Computed properties of Mg2WMoN4 (P-6m2)

This crystal was derived from Zn2WMoN4 (P-6m2) by replacing Zn by Mg.

r2SCAN: meta-GGA DFT (VASP), gave the structure
HSE06: hybrid DFT (VASP), at the r2SCAN geometry
PBEsol: plane-wave DFT (GPAW), relaxed for itself

Computing times, on virtual CPUs of a shared Intel Xeon server
Method | k-points | One run
r2SCAN (VASP) | 15×15×4 | not given
r2SCAN (GPAW) | 15×15×4 | 3.9 min on 8 CPUs
PBEsol (GPAW) | 15×15×4 | 2 min on 4 CPUs
rSCAN (VASP) | 15×15×4 | not given
SCAN+rVV10 (VASP) | 15×15×4 | not given
B3LYP (VASP) | 8×8×2 | not given
HSE06 (VASP) | 14×14×4 | not given
RPA@r2SCAN (VASP) | n/a | not given
One run is the wall time to compute the 8-atom cell from scratch, at fixed geometry with those k-points, plus any analysis of its bands, orbitals and charges, which differs between methods. HSE06 (VASP) takes its exact exchange from every second k-point along each axis. The RPA's time for a cell covers about twenty starts of its program, on the primitive cell and several k-meshes, which count as one run.

The HSE06 k-mesh misses a band edge, which was reached by a step of 0.09 eV along the r2SCAN bands. Spin-orbit coupling is left out of the properties listed below, though the crystal holds W.

{"space_group": "P-6m2 (No. 187)", "abc_angstrom": [2.912, 2.912, 10.542], "angles": [90, 90, 120], "sites": [["N", "2h", 0.3333, 0.6667, 0.3774], ["N", "2i", 0.6667, 0.3333, 0.1236], ["Mg", "2g", 0, 0, 0.2506], ["Mo", "1f", 0.6667, 0.3333, 0.5], ["W", "1c", 0.3333, 0.6667, 0]]}

Mg has 6 N at 2.15 Å; Mo has 6 N at 2.12 Å; W has 6 N at 2.13 Å.

Property | Method and value
Band gap (eV) | r2SCAN gives 0.70, HSE06 gives 1.09, PBEsol gives 0.56
Formation energy (eV/atom) | r2SCAN gives −1.113, PBEsol gives −1.051
Volume per atom (Å³) | r2SCAN gives 9.68, PBEsol gives 9.59
Harmonic-mean electron mass (m_e) | r2SCAN gives 0.609, PBEsol gives 0.600
Harmonic-mean hole mass (m_e) | r2SCAN gives 0.39, PBEsol gives 0.39

In r2SCAN the gap is indirect; the valence edge is mainly W d, N p and Mo d; the conduction edge is mainly Mo d. The hybrid B3LYP in the program VASP disagrees on the band gap, giving 1.54 eV.

At 0 K, the machine-learned potential SevenNet-0 finds no imaginary vibration in a supercell of 32 atoms. The RPA's numerical error is about 5 meV per atom in a crystal with a clear gap and 15 in one without, or at times three times that, so it doesn't resolve smaller differences. In RPA@r2SCAN (VASP), at the r2SCAN geometry, this crystal's formation energy from the elements is −0.978 eV/atom.